Computed properties of Zn8Se7Te (R3m)

The starting structure is that of ZnSe (F-43m), with 1/8 of the Se replaced by Te in one ordered arrangement.

How was it computed?
VASP relaxed the cell in PBEsol, with PBE PAW potentials (Zn, Se, Te), a 450 eV cutoff, Gaussian smearing of 0.02 eV. A copy was also relaxed with the machine-learned potential PET-OMat-S.

Computing times, on virtual CPUs of a shared server
Method | k-points | One run
PBEsol (VASP) | 7×7×7 | 3.1 min on 8 CPUs
PET-OMat-S | n/a | under 1 s on 1 CPU
One run is the wall time to compute the 16-atom cell from scratch, at fixed geometry with those k-points, plus any analysis of its bands, orbitals and charges, which differs between methods.

Spin-orbit coupling is left out of the properties listed below, though the crystal holds Te.

Where are the atoms?
The crystal is trigonal, R3m (No. 160, hexagonal axes), with a = 4.027 Å, c = 78.874 Å. Its sites are Zn 3a (0, 0, 0.9997), 3a (0, 0, 0.6253), 3a (0, 0, 0.2510), 3a (0, 0, 0.8766), 3a (0, 0, 0.5025), 3a (0, 0, 0.1227), 3a (0, 0, 0.7483), 3a (0, 0, 0.3740); Se 3a (0, 0, 0.6563), 3a (0, 0, 0.2820), 3a (0, 0, 0.9076), 3a (0, 0, 0.5333), 3a (0, 0, 0.7793), 3a (0, 0, 0.4050), 3a (0, 0, 0.0306); Te 3a (0, 0, 0.1559).

What does the calculation predict?
Property | PBEsol | PET-OMat-S
Band gap (eV) | 0.37 | n/a
Formation energy (eV/atom) | −0.620 | −0.671
Volume per atom (Å³) | 23.07 | 24.35
Bulk modulus (GPa) | n/a | 54
Harmonic-mean electron mass (m_e) | 0.083 | n/a
Harmonic-mean hole mass (m_e) | 0.27 | n/a

In PBEsol the gap is direct; the valence edge is mainly Te p; the conduction edge is mainly Zn s and Se s.

What is known of its stability?
At 0 K, PET-OMat-S finds no imaginary vibration in a supercell of 64 atoms.